Relaxed structures: In2GaAlAs2P2

In In2GaAlAs2P2, one In atom in 8 (site 1 of 4) was replaced by Zn, Sn or Pb. All runs used one cell of 32 atoms, in which the atoms and the lattice relaxed.

Zn substituting for In (site 1 of 4) in In2GaAlAs2P2 (P1), 1 in 8, relaxed in PBEsol:
32
Lattice="-2.007 -6.7592 -0.015 -8.0446 0.005 -0.0099 1.9969 -4.333 -13.8874" pbc="T T T"
Al -1.998 -4.388 -13.881
Al 1.969 -4.351 -13.878
P -6.042 -10.585 -12.697
P -2.025 -10.489 -12.678
Zn -2.014 -8.165 -12.365
In -6.044 -8.077 -12.245
As -3.877 -7.335 -11.001
As -0.166 -7.321 -11
Ga -4.02 -4.947 -10.561
Ga -0.022 -4.922 -10.59
As -6.049 -4.436 -9.216
As -2.016 -4.409 -9.188
In -8.062 -8.619 -8.807
In -4.007 -8.601 -8.776
As -6.047 -7.873 -7.376
As -2.004 -7.891 -7.315
Al -6.04 -5.486 -6.947
Al -2.011 -5.494 -6.937
As -8.047 -4.991 -5.58
As -4.027 -4.993 -5.586
In -4.027 -2.414 -5.131
In 0.001 -2.429 -5.074
P -6.024 -1.719 -3.789
P -2.028 -1.717 -3.794
Ga -8.04 -6.165 -3.363
Ga -4.027 -6.165 -3.364
P -6.032 -5.626 -2.129
P -2.013 -5.621 -2.138
In -5.994 -3.1 -1.683
In -2.051 -3.1 -1.689
P -8.05 -2.344 -0.443
P -4.022 -2.406 -0.308

Sn substituting for In (site 1 of 4) in In2GaAlAs2P2 (P1), 1 in 8, relaxed in PBEsol:
32
Lattice="-2.0612 -6.8049 -0.0156 -8.1961 -0.0147 -0.0226 2.0027 -4.3489 -13.9187" pbc="T T T"
P -6.208 -10.688 -12.765
P -2.117 -10.693 -12.765
In -6.2 -8.169 -12.356
Sn -2.098 -8.133 -12.271
As -4.185 -7.347 -10.934
As -0.023 -7.334 -10.921
Ga -4.122 -4.908 -10.566
Ga -0.039 -4.903 -10.544
As -6.179 -4.458 -9.232
As -2.087 -4.449 -9.213
In -8.229 -8.703 -8.715
In -4.116 -8.694 -8.708
As -6.175 -7.918 -7.37
As -2.081 -7.922 -7.333
Al -6.167 -5.522 -6.953
Al -2.074 -5.525 -6.936
As -8.223 -5.036 -5.626
As -4.124 -5.02 -5.611
In -4.109 -2.436 -5.13
In -0.014 -2.442 -5.094
P -6.156 -1.748 -3.835
P -2.072 -1.732 -3.823
Ga -8.216 -6.23 -3.409
Ga -4.115 -6.213 -3.394
P -6.171 -5.696 -2.184
P -2.069 -5.673 -2.171
In -6.163 -3.164 -1.756
In -2.047 -3.144 -1.746
P -8.207 -2.387 -0.492
P -4.108 -2.398 -0.464
Al -8.187 -0.053 -0.072
Al -4.112 -0.045 -0.051

Pb substituting for In (site 1 of 4) in In2GaAlAs2P2 (P1), 1 in 8, relaxed in PBEsol:
32
Lattice="-2.0533 -6.8311 -0.0169 -8.1908 -0.0067 -0.0108 2.0257 -4.3774 -13.9492" pbc="T T T"
P -6.17 -10.739 -12.789
P -0.024 -4.04 -12.798
In -6.176 -8.215 -12.396
Pb -2.082 -8.202 -12.247
As 0.092 -7.364 -10.886
As -4.26 -7.334 -10.909
Ga 0.001 -4.952 -10.572
Ga -4.122 -4.916 -10.575
As -2.059 -4.456 -9.24
As -6.16 -4.427 -9.219
In -8.184 -8.707 -8.683
In -4.121 -8.719 -8.728
As -2.076 -7.934 -7.368
As -6.138 -7.942 -7.327
Al -6.146 -5.537 -6.956
Al -2.064 -5.536 -6.957
As -8.204 -5.038 -5.631
As -4.103 -5.023 -5.611
In -4.094 -2.441 -5.102
In -0.01 -2.441 -5.137
P -6.16 -1.742 -3.85
P -2.044 -1.742 -3.826
Ga -8.204 -6.249 -3.419
Ga -4.099 -6.247 -3.406
P -6.154 -5.71 -2.198
P -2.056 -5.697 -2.175
In -6.15 -3.178 -1.783
In -2.047 -3.156 -1.746
P -8.182 -2.414 -0.503
P -4.115 -2.391 -0.515
Al -8.179 -0.081 -0.067
Al -4.106 -0.068 -0.07
